Crystal record: Ta2GaAg5 (P-4m2)

Ta2GaAg5 was modelled from TaPd3 (I4/mmm) by replacing Pd by Ga, then replacing 83.3% of the Ga by Ag in an ordered pattern.

We optimised the atoms and lattice with plane-wave PBE in VASP, keeping the symmetry. For comparison we relaxed it with the machine-learned potential MACE-MPA-0.

Computing times, on virtual CPUs of a shared server
Method | k-points | One run
PBE (VASP) | 9×9×7 | 2.6 min on 1 CPU
MACE-MPA-0 | n/a | under 1 s on 1 CPU
One run is the wall time to compute the 8-atom cell from scratch, at fixed geometry with those k-points, plus any analysis of its bands, orbitals and charges, which differs between methods.

The cell's proportions changed by 61% as it relaxed. The density of states is a broadened average over interpolated bands, and can be 20% or more from the value at the Fermi level itself.

The crystal is tetragonal, P-4m2 (No. 115), with a = 4.646 Å, c = 6.427 Å. Its sites are Ag 2g (1/2, 0, 0.253), 1a (0, 0, 0), 1c (1/2, 1/2, 1/2), 1b (1/2, 1/2, 0); Ga 1d (0, 0, 1/2); Ta 2g (0, 1/2, 0.255).

Property | Method and value
Formation energy (eV/atom) | PBE gives 0.359, MACE-MPA-0 gives 0.364
Volume per atom (Å³) | PBE gives 17.34, MACE-MPA-0 gives 17.21
Density of states within 0.4 eV of E_F (states/eV per atom) | PBE gives 0.55

It has no band gap in PBE, and the states at the Fermi level are mainly Ta d.

At 0 K, MACE-MPA-0 finds it unstable, with imaginary vibration at the zone centre (down to 33i cm⁻¹). In PBE it is unstable against its elements.